Relaxed structures: Rh16PbGe11Si4

A second Pb atom was put on Ge sites at different distances from the first, in Pb-doped Rh4Ge3Si. All runs used one cell of 32 atoms, in which the atoms and the lattice relaxed.

Rh16PbGe11Si4 (Cm), relaxed in r2SCAN:
{"group": "Cm", "cell": {"a": 11.321, "b": 13.244, "c": 8.563, "beta": 131.24}, "sites": [["Ge", "2a", 0.4007, 0, 0.8548], ["Ge", "4b", 0.135, 0.374, 0.7219], ["Ge", "4b", 0.1439, 0.1243, 0.7248], ["Ge", "4b", 0.2026, 0.3773, 0.35], ["Ge", "4b", 0.2112, 0.1284, 0.3595], ["Ge", "4b", 0.3974, 0.2471, 0.8524], ["Pb", "2a", 0.4084, 0.5, 0.8665], ["Rh", "2a", 0.1068, 0.5, 0.4743], ["Rh", "2a", 0.1208, 0, 0.485], ["Rh", "2a", 0.4155, 0, 0.579], ["Rh", "2a", 0.4173, 0.5, 0.5624], ["Rh", "4b", 0.1223, 0.2542, 0.4929], ["Rh", "4b", 0.1262, 0.3768, 0.0013], ["Rh", "4b", 0.1344, 0.14, 0.0096], ["Rh", "4b", 0.4144, 0.1244, 0.0869], ["Rh", "4b", 0.4204, 0.3595, 0.1049], ["Rh", "4b", 0.4205, 0.2567, 0.5842], ["Si", "2a", 0.3214, 0, 0.2136], ["Si", "2a", 0.3391, 0.5, 0.2142], ["Si", "4b", 0.3393, 0.2523, 0.2392]]}

Rh16PbGe11Si4 (Cm), relaxed in PBEsol:
{"group": "Cm", "cell": {"a": 11.308, "b": 13.068, "c": 8.547, "beta": 131.24}, "sites": [["Ge", "2a", 0.3998, 0, 0.8532], ["Ge", "4b", 0.1364, 0.374, 0.7238], ["Ge", "4b", 0.1447, 0.1241, 0.7263], ["Ge", "4b", 0.2024, 0.3774, 0.3487], ["Ge", "4b", 0.2103, 0.1284, 0.3579], ["Ge", "4b", 0.3964, 0.2467, 0.8508], ["Pb", "2a", 0.4079, 0.5, 0.8659], ["Rh", "2a", 0.1071, 0.5, 0.4741], ["Rh", "2a", 0.1204, 0, 0.4829], ["Rh", "2a", 0.4167, 0, 0.5804], ["Rh", "2a", 0.4193, 0.5, 0.5654], ["Rh", "4b", 0.1222, 0.2542, 0.4917], ["Rh", "4b", 0.1248, 0.3769, 0.9996], ["Rh", "4b", 0.1326, 0.1406, 0.007], ["Rh", "4b", 0.4146, 0.1242, 0.0888], ["Rh", "4b", 0.4204, 0.3592, 0.1053], ["Rh", "4b", 0.4216, 0.2566, 0.5859], ["Si", "2a", 0.3217, 0, 0.214], ["Si", "2a", 0.3392, 0.5, 0.2153], ["Si", "4b", 0.3401, 0.2518, 0.241]]}

Rh8PbGe5Si2 (P1), close pair, relaxed in r2SCAN:
32
Lattice="-5.6602 6.8059 0.0251 -5.6596 -6.8058 -0.0514 -5.646 0.0379 6.4357" pbc="T T T"
Ge -9.608 -1.76 0.888
Ge -3.965 -1.599 0.936
Pb -9.738 1.706 0.889
Ge -3.96 1.693 0.891
Ge -7.361 -3.502 1.716
Pb -7.239 0.009 1.766
Ge -1.729 0.027 1.814
Ge -7.384 3.483 1.778
Rh -5.666 -1.963 2.733
Rh -11.351 -1.628 2.673
Rh -5.63 1.94 2.76
Rh -11.407 1.62 3.064
Rh -8.519 -5.068 3.222
Rh -8.477 -1.895 3.258
Rh -8.51 5.083 3.255
Rh -8.406 1.906 3.45
Ge -9.879 -0.034 3.953
Ge -4.662 -0.002 4.004
Ge -10.226 -3.318 4.16
Ge -10.166 3.387 4.255
Si -6.736 -1.74 4.927
Si -12.467 -1.643 4.861
Si -12.747 1.79 5.139
Si -6.666 1.76 5.126
Rh -14.144 -0.157 5.666
Rh -8.412 -3.152 5.83
Rh -8.434 0.034 5.903
Rh -8.407 3.467 5.925
Rh -11.293 0.138 5.995
Rh -11.335 -3.085 6.332
Rh -11.313 3.396 6.43
Rh -11.376 6.625 6.354

Rh8PbGe5Si2 (P1), close pair, relaxed in PBEsol:
32
Lattice="-5.6571 6.6112 0.0016 -5.6661 -6.6189 -0.0304 -5.6464 0.0117 6.4685" pbc="T T T"
Rh -5.662 3.237 0.01
Pb -9.697 1.651 0.845
Ge -9.605 -1.721 0.918
Ge -3.949 1.639 0.933
Ge -3.937 -1.578 0.966
Ge -7.408 -3.388 1.711
Pb -7.298 0.001 1.818
Ge -1.733 0.015 1.774
Ge -7.391 3.371 1.75
Rh -5.668 -1.92 2.724
Rh -11.358 -1.594 2.657
Rh -5.636 1.878 2.759
Rh -11.437 1.614 2.858
Rh -8.532 -4.953 3.288
Rh -8.507 -1.838 3.313
Rh -8.51 4.934 3.271
Rh -8.432 1.85 3.46
Ge -10.044 -0.001 4.068
Ge -4.657 -0.019 4.056
Ge -10.246 -3.242 4.228
Ge -10.215 3.263 4.286
Si -6.729 -1.714 4.924
Si -12.422 -1.609 4.862
Si -12.586 1.664 5.063
Si -6.673 1.69 5.122
Rh -14.116 -0.188 5.693
Rh -8.398 -3.107 5.84
Rh -8.411 0.008 5.883
Rh -8.41 3.334 5.921
Rh -11.249 0.052 6.253
Rh -11.347 -3.022 6.405
Rh -11.359 6.4 6.379

Rh8PbGe5Si2 (P1), middle pair, relaxed in r2SCAN:
32
Lattice="-5.6987 6.7117 0.0001 -5.7074 -6.7192 0.0061 -5.7075 -0.0067 6.4466" pbc="T T T"
Rh -5.84 6.512 0.025
Pb -9.703 1.621 0.87
Ge -3.983 1.7 0.871
Ge -9.688 -1.706 0.96
Ge -3.967 -1.676 0.956
Ge -7.495 -3.353 1.704
Ge -7.441 3.372 1.698
Ge -7.284 -0.002 1.873
Ge -1.858 0.001 1.875
Rh -5.775 -1.938 2.627
Rh -5.734 1.914 2.591
Rh -11.451 -1.618 2.697
Rh -11.524 1.636 2.838
Rh -8.538 -4.834 3.283
Rh -8.554 -1.627 3.27
Rh -8.526 4.81 3.268
Rh -8.483 1.661 3.414
Pb -4.605 0.004 4.05
Ge -10.326 -3.276 4.154
Ge -10.267 0.007 4.175
Ge -10.303 3.27 4.193
Si -12.476 -1.683 4.91
Si -6.824 -1.727 4.932
Si -12.616 1.667 5.09
Si -6.818 1.683 5.148
Rh -8.479 -3.189 5.797
Rh -14.078 -0.257 5.883
Rh -8.552 -0.039 5.93
Rh -8.516 3.398 5.881
Rh -11.456 -3.203 6.368
Rh -11.389 -0.019 6.429
Rh -11.413 3.377 6.402

Rh8PbGe5Si2 (P1), middle pair, relaxed in PBEsol:
32
Lattice="-5.6954 6.6074 -0.0001 -5.7021 -6.6131 0.0043 -5.7021 -0.005 6.4397" pbc="T T T"
Rh -5.67 -0.007 0.002
Rh -5.832 6.401 0.041
Pb -9.692 1.595 0.867
Ge -3.977 1.673 0.893
Ge -9.673 -1.683 0.966
Ge -3.96 -1.64 0.969
Ge -7.489 -3.308 1.685
Ge -7.442 3.326 1.679
Ge -7.285 0 1.859
Ge -1.86 0.005 1.869
Rh -5.771 -1.913 2.618
Rh -5.735 1.896 2.591
Rh -11.447 -1.59 2.679
Rh -11.524 1.608 2.804
Rh -8.538 -4.744 3.299
Rh -8.551 -1.601 3.27
Rh -8.527 4.726 3.275
Rh -8.48 1.635 3.405
Pb -4.606 0.005 4.055
Ge -10.321 -3.216 4.168
Ge -10.267 0.012 4.182
Ge -10.304 3.21 4.199
Si -12.462 -1.657 4.888
Si -6.809 -1.697 4.909
Si -12.602 1.639 5.071
Si -6.803 1.659 5.13
Rh -8.469 -3.126 5.786
Rh -14.062 -0.252 5.856
Rh -8.533 -0.028 5.908
Rh -8.503 3.333 5.861
Rh -11.439 -3.137 6.379
Rh -11.397 3.315 6.409

Rh8PbGe5Si2 (Pm), far pair, relaxed in r2SCAN:
{"group": "Pm", "cell": {"a": 5.657, "b": 6.839, "c": 6.398, "beta": 90.11}, "sites": [["Ge", "1a", 0.6932, 0, 0.1444], ["Ge", "2c", 0.3015, 0.2492, 0.2814], ["Ge", "2c", 0.806, 0.2466, 0.641], ["Pb", "1b", 0.7029, 0.5, 0.1305], ["Rh", "1a", 0.0067, 0, 0.4157], ["Rh", "1a", 0.5025, 0, 0.5011], ["Rh", "1b", 0.0179, 0.5, 0.446], ["Rh", "1b", 0.4978, 0.5, 0.5295], ["Rh", "2c", 0.0086, 0.2243, 0.9899], ["Rh", "2c", 0.4856, 0.2216, 0.8995], ["Si", "1a", 0.1911, 0, 0.7572], ["Si", "1b", 0.1968, 0.5, 0.7994]]}

Rh8PbGe5Si2 (Pm), far pair, relaxed in PBEsol:
{"group": "Pm", "cell": {"a": 5.647, "b": 6.74, "c": 6.391, "beta": 90.21}, "sites": [["Ge", "1a", 0.6911, 0, 0.1464], ["Ge", "2c", 0.3026, 0.2495, 0.2797], ["Ge", "2c", 0.8078, 0.247, 0.6427], ["Pb", "1b", 0.7017, 0.5, 0.1319], ["Rh", "1a", 0.0075, 0, 0.4132], ["Rh", "1a", 0.5038, 0, 0.5034], ["Rh", "1b", 0.0199, 0.5, 0.4418], ["Rh", "1b", 0.4995, 0.5, 0.5312], ["Rh", "2c", 0.0071, 0.2237, 0.9927], ["Rh", "2c", 0.4842, 0.222, 0.8977], ["Si", "1a", 0.1893, 0, 0.7551], ["Si", "1b", 0.1962, 0.5, 0.799]]}
